Relaxed structures: NaAlS2

In NaAlS2, every Al atom was replaced by Sc, In or Tl. Each began in the structure of NaAlS2, and the atoms and the lattice relaxed within its symmetry.

NaAlS2 (R3m), relaxed in PBEsol (VASP):
{"group": "R3m", "cell": {"a": 3.525, "c": 19.976}, "sites": [["Al", "3a", 0, 0, 0.8325], ["Na", "3a", 0, 0, 0], ["S", "3a", 0, 0, 0.2324], ["S", "3a", 0, 0, 0.4329]]}

NaScS2 (R3m), relaxed in PBEsol (VASP):
{"group": "R3m", "cell": {"a": 3.701, "c": 20.193}, "sites": [["Na", "3a", 0, 0, 0.0015], ["S", "3a", 0, 0, 0.2366], ["S", "3a", 0, 0, 0.4277], ["Sc", "3a", 0, 0, 0.832]]}

NaInS2 (R3m), relaxed in PBEsol (VASP):
{"group": "R3m", "cell": {"a": 3.777, "c": 20.46}, "sites": [["In", "3a", 0, 0, 0.8323], ["Na", "3a", 0, 0, 0.0006], ["S", "3a", 0, 0, 0.2377], ["S", "3a", 0, 0, 0.4271]]}

NaTlS2 (R3m), relaxed in r2SCAN (VASP):
{"group": "R3m", "cell": {"a": 3.889, "c": 20.703}, "sites": [["Na", "3a", 0, 0, 0.0006], ["S", "3a", 0, 0, 0.2404], ["S", "3a", 0, 0, 0.4246], ["Tl", "3a", 0, 0, 0.8323]]}

NaTlS2 (R3m), relaxed in PBEsol (VASP):
{"group": "R3m", "cell": {"a": 3.866, "c": 20.627}, "sites": [["Na", "3a", 0, 0, 0.9994], ["S", "3a", 0, 0, 0.5752], ["S", "3a", 0, 0, 0.7599], ["Tl", "3a", 0, 0, 0.1677]]}

NaScS2 (R3m), held on the lattice of NaAlS2, relaxed in r2SCAN (VASP):
{"group": "R3m", "cell": {"a": 3.536, "c": 19.936}, "sites": [["Na", "3a", 0, 0, 0.0008], ["S", "3a", 0, 0, 0.2402], ["S", "3a", 0, 0, 0.4246], ["Sc", "3a", 0, 0, 0.8322]]}

NaScS2 (R3m), held on the lattice of NaAlS2, relaxed in PBEsol (VASP):
{"group": "R3m", "cell": {"a": 3.525, "c": 19.976}, "sites": [["Na", "3a", 0, 0, 0.0008], ["S", "3a", 0, 0, 0.2396], ["S", "3a", 0, 0, 0.4253], ["Sc", "3a", 0, 0, 0.8321]]}
